Computed properties of MgScY (I4mm)

This crystal was derived from MgLaY (I4mm) by replacing La by Sc.

Method
We optimised the atoms and lattice with plane-wave r2SCAN in our DFT code, keeping the symmetry. For comparison we relaxed it with the hybrid HSE06 (our DFT code).

Computing times, on virtual CPUs of a shared AMD EPYC server
Method | k-points | One run
r2SCAN (our DFT code) | 9×9×9 | 33 s on 1 CPU
r2SCAN+rVV10 (our DFT code) | 9×9×9 | 35 s on 1 CPU
HSE06 (our DFT code) | 7×7×7 | 56 s on 2 CPUs
One run is the wall time to compute the 3-atom cell from scratch, at fixed geometry with those k-points, plus any analysis of its bands, orbitals and charges, which differs between methods.

The plasma energy is the unscreened one, from the bands' slopes on the Fermi surface, which was sampled on a fine grid of its own, and not on the k-mesh. It is not the plasmon's energy, which is shifted by transitions between bands. Among metals that have been measured, Drude fits to optical data mostly come within 10% of such values for simple and noble metals. They are up to about 40% lower for transition metals and their compounds, and lower still for strongly correlated ones. The mean over directions is a root mean square. The product ρλ of resistivity and mean free path follows from the Fermi surface alone, which was sampled on a fine grid of its own, and not on the k-mesh. It assumes one mean free path λ for all electrons, and gives neither ρ nor λ by itself. The smaller it is, the less resistivity a thin film's or wire's surfaces add. As a guide to real films it is rough: among metals that have been measured, fits to resistivity against thickness match it for some, and are larger for most, at times tenfold. The mean over directions is a harmonic one. HSE06 tends to make a metal's bands too wide and its moments too large, so a GGA is often nearer to measurement.

Structure
Tetragonal, I4mm (No. 107), with a = 3.615 Å, c = 12.287 Å
Mg 2a (0, 0, 0.3502)
Y 2a (0, 0, 0.6787)
Sc 2a (0, 0, 0.9934)

Stability
At 0 K, PBEsol in our DFT code finds an imaginary vibration in a supercell of 192 atoms, which may only come from too few k-points.

Properties
Formation energy (eV/atom): r2SCAN gives −0.032, HSE06 gives −0.045
Volume per atom (Å³): r2SCAN gives 26.76, HSE06 gives 26.76
Drude plasma energy (mean over directions), in eV: r2SCAN gives 2.43
Resistivity times mean free path, ρλ (mean over directions), in 10⁻¹⁶ Ω m²: r2SCAN gives 22.4

It has no band gap in r2SCAN, and the states at the Fermi level are mainly Sc d and Y d. It has none in HSE06 either. PBEsol in our DFT code disagrees on the resistivity times mean free path, ρλ (mean over directions), giving 14.1 × 10⁻¹⁶ Ω m². Local-orbital PBEsol in the program CP2K has no result, as it failed a test of convergence. The machine-learned potential SevenNet-l3i5 has no result, as it relaxes the parent to another structure.